Relaxed structures from a DFT study of interstitial H in La2O3 (Ia-3)

They can include metastable forms and reference structures, such as a clean host or a free molecule. Learned potentials proposed many of the starting structures, and made any amorphous part.

A periodic cell (HLa32O48, charge -1), relaxed in DD-RSH-CAM:
81
Lattice="0 0 -11.3787 0 11.3787 0 11.3787 0 0" pbc="T T T"
La 5.69 0.014 -11.358
La 8.513 2.503 -11.352
La 0.019 5.69 -11.361
O 4.089 1.475 -10.21
O 7.258 4.237 -10.213
O 1.588 7.153 -10.229
O 9.805 9.912 -10.221
O 10.209 1.574 -9.914
O 1.169 4.087 -9.902
O 4.211 4.565 -9.909
O 6.863 7.278 -9.928
O 4.527 9.8 -9.923
O 7.152 1.149 -9.788
O 9.925 6.851 -9.799
O 1.463 10.207 -9.803
La 0.023 8.512 -8.874
La 5.608 2.916 -8.807
La 2.571 5.606 -8.462
La 8.202 5.688 -8.531
La 3.195 11.369 -8.532
La 8.87 11.374 -8.535
La 11.371 2.846 -8.183
La 5.7 8.539 -8.197
O 1.477 1.168 -7.29
O 9.911 4.535 -7.266
O 4.212 6.946 -7.295
O 7.169 10.207 -7.259
O 4.567 1.468 -7.167
O 6.949 4.082 -7.165
H 4.179 4.18 -7.202
O 1.166 7.257 -7.141
O 10.226 9.786 -7.149
O 9.802 1.453 -6.852
O 7.257 7.138 -6.872
O 1.47 4.212 -6.812
O 4.111 9.91 -6.843
La 2.919 2.571 -5.771
La 5.586 5.586 -5.793
La 0.016 0.019 -5.689
La 8.542 3.18 -5.679
La 11.364 5.692 -5.687
La 2.847 8.201 -5.69
La 8.528 8.858 -5.691
La 5.69 11.364 -5.685
O 7.279 1.449 -4.516
O 9.786 7.161 -4.513
O 1.58 9.925 -4.527
O 4.085 4.213 -4.429
O 1.149 1.586 -4.225
O 10.207 4.117 -4.208
O 4.506 7.256 -4.24
O 6.865 9.785 -4.218
O 4.237 1.165 -4.12
O 7.139 4.505 -4.123
O 1.45 6.863 -4.1
O 9.919 10.22 -4.111
La 5.691 2.845 -3.177
La 11.377 8.539 -3.178
La 2.506 0.023 -2.865
La 8.858 5.687 -2.85
La 3.181 5.7 -2.837
La 8.2 11.376 -2.84
La 11.377 2.843 -2.507
La 5.688 8.528 -2.519
O 9.912 1.158 -1.575
O 1.455 4.527 -1.575
O 7.162 6.866 -1.592
O 4.229 10.225 -1.592
O 6.852 1.577 -1.452
O 4.536 4.11 -1.469
O 10.22 7.267 -1.46
O 1.158 9.804 -1.466
O 1.576 1.462 -1.17
O 9.786 4.228 -1.153
O 4.119 7.17 -1.172
O 7.268 9.919 -1.158
La 0.001 0.001 0.001
La 2.847 3.193 -0.008
La 5.693 5.69 -0.014
La 8.54 8.2 -0.001
La 2.844 8.87 -0.003

A periodic cell (HLa32O48, net moment 1 μB), relaxed in DD-RSH-CAM:
81
Lattice="0 0 -11.3787 0 11.3787 0 11.3787 0 0" pbc="T T T"
La 5.694 0.006 -11.365
La 2.867 3.2 -11.375
La 2.852 8.846 -11.369
La 11.376 11.36 -11.358
La 8.489 2.487 -11.33
La 0.025 5.716 -11.327
O 4.099 1.471 -10.222
O 7.257 4.224 -10.205
O 1.596 7.151 -10.212
O 9.806 9.911 -10.215
O 10.207 1.562 -9.905
O 1.176 4.09 -9.891
O 4.219 4.567 -9.895
O 6.87 7.268 -9.93
O 4.532 9.788 -9.936
O 7.152 1.134 -9.795
O 9.931 6.86 -9.785
O 1.466 10.197 -9.8
La 0.029 8.502 -8.869
La 5.636 2.908 -8.83
La 2.566 5.619 -8.464
La 8.211 5.674 -8.528
La 3.205 11.358 -8.545
La 8.853 11.366 -8.54
La 0.004 2.835 -8.188
La 5.696 8.52 -8.204
O 1.502 1.155 -7.292
O 9.919 4.517 -7.255
O 4.22 6.921 -7.276
O 7.165 10.188 -7.254
O 4.611 1.468 -7.187
O 6.941 4.078 -7.158
O 10.219 9.762 -7.158
O 1.174 7.261 -7.133
O 7.266 7.131 -6.876
O 4.114 9.9 -6.852
O 9.826 1.422 -6.842
O 1.491 4.201 -6.799
La 3.024 2.605 -5.859
La 5.633 5.612 -5.763
La 11.371 11.274 -5.792
La 8.54 3.156 -5.681
La 11.376 5.693 -5.685
La 2.863 8.198 -5.688
La 8.51 8.832 -5.683
La 5.693 11.342 -5.686
H 0.379 2.522 -4.815
O 7.261 1.436 -4.51
O 4.115 4.217 -4.459
O 9.784 7.137 -4.501
O 1.596 9.983 -4.507
O 0.941 1.858 -4.402
O 10.281 4.039 -4.216
O 4.511 7.256 -4.232
O 6.871 9.771 -4.217
O 4.172 1.178 -4.14
O 7.173 4.486 -4.109
O 1.456 6.881 -4.094
O 9.931 10.21 -4.135
La 5.686 2.839 -3.175
La 11.377 8.535 -3.167
La 3.184 5.691 -2.843
La 8.855 5.693 -2.843
La 2.562 11.35 -2.806
La 8.204 11.37 -2.841
La 5.7 8.511 -2.524
La 11.313 2.908 -2.337
O 7.174 6.856 -1.605
O 4.206 10.231 -1.619
O 9.895 1.154 -1.533
O 6.846 1.567 -1.454
O 4.534 4.109 -1.471
O 1.456 4.554 -1.529
O 10.224 7.274 -1.453
O 1.179 9.797 -1.458
O 1.574 1.464 -1.229
O 4.125 7.163 -1.179
O 7.263 9.911 -1.165
O 9.778 4.235 -1.123
La 5.698 5.688 -0.011
La 8.537 8.198 0.001
